Relaxed structures: LaYCr2O6

Hydrostatic pressure was applied to LaYCr2O6. The atoms and the lattice relaxed at each pressure.

LaYCr2O6 (R3), at 2.5 GPa, spin-polarized, relaxed in PBE (GPAW):
{"group": "R3", "cell": {"a": 5.481, "c": 13.176}, "sites": [["Cr", "3a", 0, 0, 0.2508], ["Cr", "3a", 0, 0, 0.7494], ["La", "3a", 0, 0, 0.5036], ["O", "9b", 0.0759, 0.3343, 0.3317], ["O", "9b", 0.1038, 0.7605, 0.8277], ["Y", "3a", 0, 0, 0.0178]]}

LaYCr2O6 (R3), at 5 GPa, spin-polarized, relaxed in PBE (GPAW):
{"group": "R3", "cell": {"a": 5.463, "c": 13.071}, "sites": [["Cr", "3a", 0, 0, 0.2507], ["Cr", "3a", 0, 0, 0.7496], ["La", "3a", 0, 0, 0.5028], ["O", "9b", 0.0763, 0.334, 0.332], ["O", "9b", 0.1039, 0.7618, 0.8284], ["Y", "3a", 0, 0, 0.0155]]}

LaYCr2O6 (R3), at 7.5 GPa, spin-polarized, relaxed in PBE (GPAW):
{"group": "R3", "cell": {"a": 5.446, "c": 12.974}, "sites": [["Cr", "3a", 0, 0, 0.2506], ["Cr", "3a", 0, 0, 0.7497], ["La", "3a", 0, 0, 0.5022], ["O", "9b", 0.0767, 0.3339, 0.3323], ["O", "9b", 0.1039, 0.763, 0.8292], ["Y", "3a", 0, 0, 0.0131]]}
